Hf2TiMoSi8 (P2)

Hf2TiMoSi8 was built from Zr2TiMoSi8 (P2; itself made from TiSi2 by substitution) by replacing Zr by Hf.

How was it computed?
Structure relaxed by PBE in the program VASP. Relaxed separately: the machine-learned potential SevenNet-0.

Computing times, on virtual CPUs of a shared server
Method | k-points | One run
PBE (VASP) | 6×7×6 | 3.2 min on 4 CPUs
SevenNet-0 | n/a | under 1 s on 1 CPU
One run is the wall time to compute the 12-atom cell from scratch, at fixed geometry with those k-points, plus any analysis of its bands, orbitals and charges, which differs between methods.

The density of states is a broadened average over interpolated bands, and can be 20% or more from the value at the Fermi level itself.

What does the calculation predict?
Property | Method and value
Formation energy (eV/atom) | PBE gives −0.487, SevenNet-0 gives −0.553
Volume per atom (Å³) | PBE gives 14.98, SevenNet-0 gives 14.98
Bulk modulus (GPa) | SevenNet-0 gives 149
Density of states within 0.4 eV of E_F (states/eV per atom) | PBE gives 0.33

It has no band gap in PBE.

What is known of its stability?
At 0 K, SevenNet-0 finds no imaginary vibration in a supercell of 24 atoms.

Where are the atoms?
The crystal is monoclinic (P2). Its primitive cell in extended XYZ format, in Å:
12
Lattice="6.0615 0 -0.001 0 4.8885 0 -0.2212 0 6.0681" pbc="T T T"
Si 3.865 2.409 3.967
Si 1.975 2.409 2.1
Si 3.919 1.21 1.002
Si 1.922 1.21 5.065
Si 0.905 0.019 1.023
Si 4.935 0.019 5.044
Si 0.815 3.689 3.929
Si 5.025 3.689 2.138
Ti -0.111 1.243 3.034
Hf 0 2.452 0
Hf 3.031 3.665 -0.001
Mo 2.92 4.874 3.034